MgCo2BiO6 (R3)

The starting structure is a calculated one from the Alexandria database (agm004953237).

How was it computed?
We optimised the atoms and lattice with plane-wave r2SCAN in VASP, keeping the symmetry. For comparison we relaxed it with PBEsol (GPAW) and the machine-learned potential PET-OMat-S.

Computing times, on virtual CPUs of a shared Intel Xeon server
Method | k-points | One run
r2SCAN (VASP) | 8×8×8 | not given
r2SCAN (GPAW) | 8×8×8 | 5.9 min on 8 CPUs
PBEsol (GPAW) | 8×8×8 | 2.4 min on 8 CPUs
TM (VASP) | 8×8×8 | not given
PET-OMat-S | n/a | under 1 s on 1 CPU
PBEsol+DMFT (w2dynamics) | 8×8×8 | not given
One run is the wall time to compute the 10-atom cell from scratch, at fixed geometry with those k-points, plus any analysis of its bands, orbitals and charges, which differs between methods. DMFT's k-points and times are for primitive cells, which can have fewer atoms, and one run covers its bands and all the iterations of its loop.

The properties listed below are for a state with no moment on Co. The density of states is a broadened average over interpolated bands, and can be 20% or more from the value at the Fermi level itself.

Where are the atoms?
The crystal is trigonal (R3). Its primitive cell in POSCAR format:
MgCo2BiO6
1.0
2.5898 1.4952 4.3337
-2.5898 1.4952 4.3337
0 -2.9904 4.3337
O Mg Co Bi
6 1 2 1
Direct
0.374 0.5436 0.9316
0.5436 0.9316 0.374
0.9316 0.374 0.5436
0.8435 0.437 0.0747
0.437 0.0747 0.8435
0.0747 0.8435 0.437
0.4992 0.4992 0.4992
0.7135 0.7135 0.7135
0.2097 0.2097 0.2097
0.9852 0.9852 0.9852

What is known of its stability?
At 0 K, PET-OMat-S finds no imaginary vibration in a supercell of 80 atoms.

What does the calculation predict?
Formation energy (eV/atom): r2SCAN gives −1.525, PBEsol gives −1.365
Volume per atom (Å³): r2SCAN gives 10.07, PBEsol gives 10.02, PET-OMat-S gives 10.51
Bulk modulus (GPa): PET-OMat-S gives 133
Density of states at E_F (states/eV per atom): r2SCAN gives 0.38, PBEsol gives 0.40

It has no band gap in r2SCAN, and the states at the Fermi level are mainly O p and Co d. The hybrid HSE06 in the program VASP has no result, as it failed a test of convergence. Dynamical mean-field theory (PBEsol+DMFT in w2dynamics; U = 8.1 eV and J = 0.88 eV on Co d; a static U of 8 eV on O p) describes the paramagnet at 600 K. Such results depend on U and J, and some true Mott insulators stay metals. The paramagnet is a Fermi liquid. It has a mass enhancement of 1.4 and no large unscreened d moment.